Cubic Y3LuAs4 from first principles

This crystal was modelled from YAs (Fm-3m) by replacing 25% of the Y by Lu in an ordered pattern.

Method
VASP relaxed the cell in PBEsol, with PBE PAW potentials (As, Y_sv, Lu), a 500 eV cutoff, Gaussian smearing of 0.1 eV. A copy was also relaxed with the machine-learned potential PET-OMAD-S.

Computing times, on virtual CPUs of a shared Intel Xeon server
Method | k-points | One run
PBEsol (VASP) | 7×7×7 | 2.2 min on 1 CPU
HSEsol (VASP) | 4×4×4 | 12 min on 16 CPUs
PET-OMAD-S | n/a | under 1 s on 1 CPU
One run is the wall time to compute the 8-atom cell from scratch, at fixed geometry with those k-points, plus any analysis of its bands, orbitals and charges, which differs between methods.

The thermal expansion is from quasi-harmonic theory to first order, for the perfect crystal. Against 85 measured crystals, PBEsol's mean coefficient was typically 8% off in insulators and 12% in metals, mostly too low, and one time in ten a quarter off or more. The phonons were computed in supercells, with k-meshes of their own. The learned potential's expansion is only a rough guide: typically 10% off PBEsol's, and at times a third or more. The heat capacity is that of harmonic phonons and any free electrons at the static lattice, with the work of expansion. Against 97 measured crystals, PBEsol's heat capacity was typically 1.5% off, and one time in ten 5% or more.

Properties
Method | Formation energy (eV/atom) | Volume per atom (Å³) | Mean linear thermal expansion coefficient at 300 K (10⁻⁶/K) | Heat capacity at constant pressure at 300 K (J/(K·mol of atoms))
PBEsol | −1.551 | 23.39 | 10.0 | 24.1
PET-OMAD-S | −1.494 | 23.53 | 5.8 | 24.0

It has no band gap in PBEsol.

Stability
At 0 K, PBEsol finds no imaginary vibration at the zone centre. Its PBEsol energy of mixing from YAs and LuAs in the Fm-3m structure is +5 meV/atom.

Structure
The crystal is cubic (Pm-3m). Its primitive cell in POSCAR format:
Y3LuAs4
1.0
0 0 -5.7194
0 -5.7194 0
-5.7194 0 0
As Lu Y
4 1 3
Direct
0.5 0.5 0.5
0.5 0 0
0 0.5 0
0 0 0.5
0 0 0
0 0.5 0.5
0.5 0 0.5
0.5 0.5 0